Crystal record: AgHg2AlO4 (I-42m)

AgHg2AlO4 was built from AgZn2AlO4 (I-42m) by replacing Zn by Hg.

How was it computed?
Our DFT code relaxed the cell in r2SCAN, with our DFT code's soft PAW datasets, plane waves to 500 eV, Gaussian smearing of 0.1 eV. A copy was also relaxed with PBEsol (our DFT code), the machine-learned potential PET-OMat-S and the hybrid HSE06 (our DFT code).

Computing times, on virtual CPUs of a shared AMD EPYC server
Method | k-points | One run
r2SCAN (our DFT code) | 11×11×11 | 1.9 min on 1 CPU
PBEsol (our DFT code) | 11×11×11 | 68 s on 1 CPU
r2SCAN+rVV10 (our DFT code) | 11×11×11 | 67 s on 1 CPU
HISS (our DFT code) | 10×10×10 | 67 s on 16 CPUs
HSE06 (our DFT code) | 10×10×10 | 68 s on 16 CPUs
HSE06 (VASP) | 6×6×6 | not given
PET-OMat-S | n/a | 1.2 s on 1 CPU
One run is the wall time to compute the 8-atom cell from scratch, at fixed geometry with those k-points, plus any analysis of its bands, orbitals and charges, which differs between methods.

The density of states is a broadened average over interpolated bands, and can be 20% or more from the value at the Fermi level itself.

What does the calculation predict?
Formation energy (eV/atom): r2SCAN gives −1.125, PBEsol gives −1.009, HSE06 gives −1.015
Volume per atom (Å³): r2SCAN gives 14.98, PBEsol gives 14.83, PET-OMat-S gives 15.66, HSE06 gives 15.03
Density of states at E_F (states/eV per atom): r2SCAN gives 0.26, PBEsol gives 0.30
Highest phonon at Γ (cm⁻¹): r2SCAN gives 701, PBEsol gives 679, PET-OMat-S gives 659

It has no band gap in r2SCAN, and the states at the Fermi level are mainly O p and Ag d. Local-orbital LDA in the program SIESTA disagrees on the formation energy, giving −1.452 eV/atom.

What is known of its stability?
At 0 K, r2SCAN finds it unstable, with imaginary vibration at the zone centre (down to 35i cm⁻¹).

Where are the atoms?
The crystal is tetragonal, I-42m (No. 121), with a = 5.186 Å, c = 8.914 Å. Its sites are O 8i (0.298, 0.298, 0.109); Al 2b (0, 0, 1/2); Hg 4d (0, 1/2, 1/4); Ag 2a (0, 0, 0).